Computed properties of Zr4AuAg (P4/mmm)

The starting structure is a calculated one from the Open Quantum Materials Database.

The geometry is from r2SCAN (our DFT code, 500 eV cutoff) under symmetry constraints. Single-point runs followed with the hybrid HSE06 (our DFT code). Values from PBEsol (our DFT code) and the machine-learned potential PET-OMAD-S follow a separate relaxation.

Computing times, on virtual CPUs of a shared AMD EPYC server
Method | k-points | One run
r2SCAN (our DFT code) | 11×11×3 | 32 s on 1 CPU
r2SCAN (VASP) | 11×11×3 | not given
PBEsol (our DFT code) | 11×11×3 | 26 s on 1 CPU
r2SCAN+rVV10+SOC (our DFT code) | 11×11×3 | 78 s on 1 CPU
MS-B86bl (VASP) | 11×11×3 | not given
HSE06 (our DFT code) | 10×10×3 | 41 s on 6 CPUs
PET-OMAD-S | n/a | under 1 s on 1 CPU
One run is the wall time to compute the 6-atom cell from scratch, at fixed geometry with those k-points, plus any analysis of its bands, orbitals and charges, which differs between methods.

HSE06 tends to make a metal's bands too wide and its moments too large, so a GGA is often nearer to measurement. The density of states is a broadened average over interpolated bands, and can be 20% or more from the value at the Fermi level itself.

The crystal is tetragonal, P4/mmm (No. 123), with a = 3.282 Å, c = 11.819 Å. Its sites are Zr 2g (0, 0, 0.3411), 2h (1/2, 1/2, 0.1636); Ag 1a (0, 0, 0); Au 1d (1/2, 1/2, 1/2).

Formation energy (eV/atom): r2SCAN gives −0.284, PBEsol gives −0.280, PET-OMAD-S gives −0.273
Volume per atom (Å³): r2SCAN gives 21.22, PBEsol gives 20.54, PET-OMAD-S gives 20.53
Bulk modulus (GPa): PBEsol gives 122, PET-OMAD-S gives 108
Density of states at E_F (states/eV per atom): r2SCAN gives 0.49, HSE06 gives 0.36, PBEsol gives 0.60
Shear modulus (GPa): PBEsol gives 43, PET-OMAD-S gives 28
Debye temperature from elasticity (K): PBEsol gives 268, PET-OMAD-S gives 217
Highest phonon at Γ (cm⁻¹): PBEsol gives 209, PET-OMAD-S gives 203

It has no band gap in r2SCAN, and the states at the Fermi level are mainly Zr d. It has none in HSE06 either. The force field EAM has no result, as it relaxes the parent to another structure.

At 0 K, PBEsol finds no imaginary vibration at the zone centre, though PET-OMAD-S finds it unstable, with imaginary vibration in a supercell of 24 atoms (down to 31i cm⁻¹).